Orthorhombic VRu2NiSi2 from first principles

VRu2NiSi2 was derived from VCo2NiSi2 (Pmc21; itself made from VCoSi by substitution) by replacing Co by Ru.

How was it computed?
We optimised the atoms and lattice with plane-wave PBE in VASP, keeping the symmetry. For comparison we relaxed it with the machine-learned potential SevenNet-0.

Computing times, on virtual CPUs of a shared server
Method | k-points | One run
PBE (VASP) | 9×5×6 | 2.4 min on 4 CPUs
SevenNet-0 | n/a | under 1 s on 1 CPU
One run is the wall time to compute the 12-atom cell from scratch, at fixed geometry with those k-points, plus any analysis of its bands, orbitals and charges, which differs between methods.

The cell's proportions changed by 30% as it relaxed. The density of states is a broadened average over interpolated bands, and can be 20% or more from the value at the Fermi level itself. The properties listed below are for a state with no moment on Ni.

Where are the atoms?
data_VRu2NiSi2
_symmetry_space_group_name_H-M 'Pmc21'
_symmetry_Int_Tables_number 26
_cell_length_a 3.987
_cell_length_b 7.585
_cell_length_c 5.035
_cell_angle_alpha 90
_cell_angle_beta 90
_cell_angle_gamma 90
loop_
_atom_site_label
_atom_site_fract_x
_atom_site_fract_y
_atom_site_fract_z
Si1 0.5 0.3471 0.2954
Si2 0 0.1355 0.7004
V1 0 0.5168 0.0529
Ru1 0.5 0.6853 0.2969
Ru2 0 0.1863 0.1863
Ni1 0.5 0.0286 0.468

What does the calculation predict?
Property | Method and value
Formation energy (eV/atom) | PBE gives −0.477, SevenNet-0 gives −0.532
Volume per atom (Å³) | PBE gives 12.69, SevenNet-0 gives 12.76
Bulk modulus (GPa) | SevenNet-0 gives 195
Density of states within 0.4 eV of E_F (states/eV per atom) | PBE gives 0.76

It has no band gap in PBE, and the states at the Fermi level are mainly Ru d and V d.

What is known of its stability?
At 0 K, SevenNet-0 finds no imaginary vibration in a supercell of 48 atoms.